Monoclinic Bi3SbSe4Cl4 from first principles

This crystal was built from SbSeCl (P21/m) by replacing 75% of the Sb by Bi in an ordered pattern.

Structure relaxed by rVV10 in our DFT code. Relaxed separately: the hybrid HSE06+D3(BJ) (our DFT code) and the machine-learned potential MACE-MPA-0+D3(BJ).

Computing times, on virtual CPUs of a shared AMD EPYC server
Method | k-points | One run
rVV10 (our DFT code) | 4×4×4 | 69 s on 1 CPU
r2SCAN+D3(BJ) (our DFT code) | 4×4×4 | 48 s on 1 CPU
DD-r2SCANH (our DFT code) | 2×2×2 | 84 s on 1 CPU
HSE06+D3(BJ) (our DFT code) | 2×2×2 | 61 s on 1 CPU
HSE06+D3(BJ) (VASP) | 2×2×2 | not given
MACE-MPA-0+D3(BJ) | n/a | under 1 s on 1 CPU
One run is the wall time to compute the 12-atom cell from scratch, at fixed geometry with those k-points, plus any analysis of its bands, orbitals and charges, which differs between methods. One run of DD-r2SCANH (our DFT code) leaves out the run for its permittivity. Semilocal runs correct the energies, forces and stresses of HSE06+D3(BJ) (our DFT code) and HSE06+D3(BJ) (VASP) for a coarse k-mesh, and a single run's time leaves them out.

Spin-orbit coupling is left out of the properties listed below, though the crystal holds Bi and Sb. HSE06+D3(BJ) (our DFT code): In tests on layered crystals, this functional made a layer's own lattice about 1% too small, and put the layers about 3% too close. The HSE06+D3(BJ) k-mesh is coarse, which can put its gap about 0.05 eV off. The geometry comes from the rVV10 functional, which tends to make lattice constants too large, by up to about 3%.

Monoclinic, Cm (No. 8), with a = 12.005 Å, b = 8.300 Å, c = 9.361 Å, β = 129.3°
Cl 4b (0.0291, 0.241, 0.581), 2a (0.7138, 0, 0.401), 2a (0.2222, 0, 0.422)
Se 4b (0.4710, 0.258, 0.914), 2a (0.7742, 0, 0.075), 2a (0.2782, 0, 0.089)
Bi 4b (0.4913, 0.248, 0.240), 2a (0.2586, 0, 0.765)
Sb 2a (0.7702, 0, 0.778)

Bi has 3 Cl at 2.92 to 3.00 and 3 Se at 2.86 to 2.92 Å; Sb has 3 Cl at 3.11 to 3.14 and 3 Se at 2.75 to 2.76 Å.

Property | rVV10 | HSE06+D3(BJ) | MACE-MPA-0+D3(BJ)
Band gap (eV) | 0.77 | 1.61 | n/a
Formation energy (eV/atom) | −0.711 | −0.671 | −0.754
Volume per atom (Å³) | 30.08 | 28.33 | 29.57
Bulk modulus (GPa) | 24 | 24 | 17
Harmonic-mean electron mass (m_e) | 0.282 | 0.322 | n/a

In rVV10 the gap is indirect; the valence edge is mainly Se p; the conduction edge is mainly Bi p.

At 0 K, rVV10 finds no imaginary vibration at the zone centre.